Relaxed structures: Co

The outermost plane of Co on both faces of a (0001) film of Co was replaced by Fe, Rh or Ir. The film has 5 atoms in its cell. They relaxed, at the in-plane lattice that an earlier step gave it.

A (0001) film of Co, about 10 Å thick, spin-polarized, relaxed in PBEsol (VASP):
5
Lattice="2.4518 0 0 -1.2259 2.1233 0 0 0 20.936" pbc="T T F"
Co 0 1.416 6.548
Co 1.226 0.708 8.473
Co 0 1.416 10.468
Co 1.226 0.708 12.463
Co 0 1.416 14.388

A (0001) film of Co, about 10 Å thick, spin-polarized, relaxed in r2SCAN (our DFT code):
5
Lattice="2.4518 0 0 -1.2259 2.1233 0 0 0 20.936" pbc="T T F"
Co 0 1.416 6.463
Co 1.226 0.708 8.419
Co 0 1.416 10.468
Co 1.226 0.708 12.517
Co 0 1.416 14.473

A (0001) film of Co, about 10 Å thick, with Fe for the outermost Co, spin-polarized, relaxed in PBEsol (VASP):
5
Lattice="2.4518 0 0 -1.2259 2.1233 0 0 0 20.8406" pbc="T T F"
Fe 0 1.416 6.405
Co 1.226 0.708 8.452
Co 0 1.416 10.42
Co 1.226 0.708 12.388
Fe 0 1.416 14.435

A (0001) film of Co, about 10 Å thick, with Fe for the outermost Co, spin-polarized, relaxed in r2SCAN (our DFT code):
5
Lattice="2.4518 0 0 -1.2259 2.1233 0 0 0 20.8406" pbc="T T F"
Fe 0 1.416 6.263
Co 1.226 0.708 8.405
Co 0 1.416 10.42
Co 1.226 0.708 12.436
Fe 0 1.416 14.577

A (0001) film of Co, about 10 Å thick, with Rh for the outermost Co, spin-polarized, relaxed in PBEsol (VASP):
5
Lattice="2.4518 0 0 -1.2259 2.1233 0 0 0 20.8406" pbc="T T F"
Rh 0 1.416 6.318
Co 1.226 0.708 8.441
Co 0 1.416 10.42
Co 1.226 0.708 12.4
Rh 0 1.416 14.522

A (0001) film of Co, about 10 Å thick, with Rh for the outermost Co, spin-polarized, relaxed in r2SCAN (our DFT code):
5
Lattice="2.4518 0 0 -1.2259 2.1233 0 0 0 20.8406" pbc="T T F"
Rh 0 1.416 6.254
Co 1.226 0.708 8.39
Co 0 1.416 10.42
Co 1.226 0.708 12.45
Rh 0 1.416 14.587

A (0001) film of Co, about 10 Å thick, with Ir for the outermost Co, spin-polarized, relaxed in PBEsol (VASP):
5
Lattice="2.4518 0 0 -1.2259 2.1233 0 0 0 20.8406" pbc="T T F"
Ir 0 1.416 6.295
Co 1.226 0.708 8.45
Co 0 1.416 10.42
Co 1.226 0.708 12.391
Ir 0 1.416 14.546

A (0001) film of Co, about 10 Å thick, with Ir for the outermost Co, spin-polarized, relaxed in r2SCAN (our DFT code):
5
Lattice="2.4518 0 0 -1.2259 2.1233 0 0 0 20.8406" pbc="T T F"
Ir 0 1.416 6.219
Co 1.226 0.708 8.402
Co 0 1.416 10.42
Co 1.226 0.708 12.439
Ir 0 1.416 14.622
